Relaxed structures: MoO2

In MoO2, one Mo atom in 8 was replaced by V, In or Ta. All runs used one cell of 24 atoms, in which the atoms and the lattice relaxed.

In substituting for Mo in MoO2 (P42/mnm), 1 in 8, spin-polarized, relaxed in PBE (VASP):
{"group": "Immm", "cell": {"a": 6.652, "b": 6.669, "c": 12.774}, "sites": [["In", "2b", 0, 0.5, 0.5], ["Mo", "2d", 0, 0.5, 0], ["Mo", "4i", 0, 0, 0.1259], ["Mo", "4i", 0, 0, 0.3742], ["Mo", "4j", 0, 0.5, 0.2492], ["O", "4g", 0, 0.1936, 0], ["O", "4h", 0, 0.1823, 0.5], ["O", "8l", 0, 0.1967, 0.2506], ["O", "8m", 0.1947, 0.5, 0.125], ["O", "8m", 0.2063, 0.5, 0.3635]]}

Ta substituting for Mo in MoO2 (P42/mnm), 1 in 8, spin-polarized, relaxed in PBE (VASP):
{"group": "Immm", "cell": {"a": 6.635, "b": 6.669, "c": 12.741}, "sites": [["Mo", "2b", 0, 0.5, 0.5], ["Mo", "4i", 0, 0, 0.1246], ["Mo", "4i", 0, 0, 0.3736], ["Mo", "4j", 0, 0.5, 0.2501], ["O", "4e", 0.1959, 0, 0], ["O", "4f", 0.1971, 0, 0.5], ["O", "8l", 0, 0.3044, 0.1201], ["O", "8l", 0, 0.3052, 0.3748], ["O", "8m", 0.1954, 0, 0.2495], ["Ta", "2d", 0, 0.5, 0]]}

Ta substituting for Mo in MoO2 (P42/mnm), 1 in 8, spin-polarized, relaxed in SCAN (VASP):
{"group": "Immm", "cell": {"a": 6.575, "b": 6.606, "c": 12.688}, "sites": [["Mo", "2b", 0, 0.5, 0.5], ["Mo", "4i", 0, 0, 0.1245], ["Mo", "4i", 0, 0, 0.3735], ["Mo", "4j", 0, 0.5, 0.2503], ["O", "4e", 0.1964, 0, 0], ["O", "4f", 0.1981, 0, 0.5], ["O", "8l", 0, 0.3051, 0.375], ["O", "8l", 0, 0.3054, 0.1198], ["O", "8m", 0.1953, 0, 0.2494], ["Ta", "2d", 0, 0.5, 0]]}
